Co6InSb (P4/mmm)

This crystal was built from Ni6InSb (P4/mmm) by replacing Ni by Co. Relaxed with r2SCAN (VASP) in place of r2SCAN (our DFT code), this cell has proportions that differ by 3%, so its geometry is uncertain.

Method
Structure relaxed by r2SCAN in our DFT code. Also run on that structure: the hybrid HSE06 (our DFT code). Relaxed separately: PBEsol (our DFT code).

Computing times, on virtual CPUs of a shared AMD EPYC server
Method | k-points | One run
r2SCAN (our DFT code) | 11×11×5 | 3.2 min on 1 CPU
r2SCAN (VASP) | 11×11×5 | not given
PBEsol (our DFT code) | 11×11×5 | 85 s on 1 CPU
SCAN+rVV10 (VASP) | 11×11×5 | not given
HSE06 (our DFT code) | 9×9×4 | 2.5 min on 12 CPUs
HSE12s (our DFT code) | 9×9×4 | 65 s on 12 CPUs
PBEsol+DMFT (w2dynamics) | 12×12×6 | not given
One run is the wall time to compute the 8-atom cell from scratch, at fixed geometry with those k-points, plus any analysis of its bands, orbitals and charges, which differs between methods. DMFT's k-points and times are for primitive cells, which can have fewer atoms, and one run covers its bands and all the iterations of its loop.

r2SCAN tends to overstate a metal's moments. HSE06 tends to make a metal's bands too wide and its moments too large, so a GGA is often nearer to measurement. The density of states is a broadened average over interpolated bands, and can be 20% or more from the value at the Fermi level itself. Bulk Co6InSb was computed with parallel spins. At its relaxed geometry under PBEsol, the lower of two antiparallel starts ends about 25 meV per magnetic atom higher, and no other order was tried. That test may not hold for r2SCAN, which finds much larger moments.

Structure
The crystal is tetragonal (P4/mmm). Its primitive cell in fractional coordinates:
a, b, c = 3.772, 3.772, 7.525 Å; α, β, γ = 90°, 90°, 90°
Co 0 0 0
Co 0 0 0.5
Co 0 0.5 0.2532
Co 0 0.5 0.7468
Co 0.5 0 0.2532
Co 0.5 0 0.7468
In 0.5 0.5 0
Sb 0.5 0.5 0.5

Properties
Property | r2SCAN | HSE06 | PBEsol
Formation energy (eV/atom) | 0.199 | n/a | 0.159
Spin moment per atom (μB) | 1.26 | 1.25 | 0.79
Volume per atom (Å³) | 13.38 | n/a | 12.38
Density of states at E_F (states/eV per atom) | 0.65 | 0.21 | 1.52
Highest phonon at Γ (cm⁻¹) | n/a | n/a | 258

It has no band gap in r2SCAN, and the states at the Fermi level are mainly Co d. It has none in HSE06 or HSE12s either. In VASP, r2SCAN gives a density of states at E_F of 1.07 states/eV per atom. Dynamical mean-field theory (PBEsol+DMFT in w2dynamics; U = 7.3 eV and J = 0.88 eV on Co d; a static U of 2 eV on Sb p) describes the paramagnet at 600 K. Such results depend on U and J, and some true Mott insulators stay metals. The paramagnet is a metal whose quasiparticles are damped, so its mass enhancement is rough. It has a mass enhancement of 3.5 and unscreened d moments of up to 1.3 μB.

Stability
At 0 K, PBEsol finds no imaginary vibration at the zone centre. In r2SCAN it is unstable against its elements.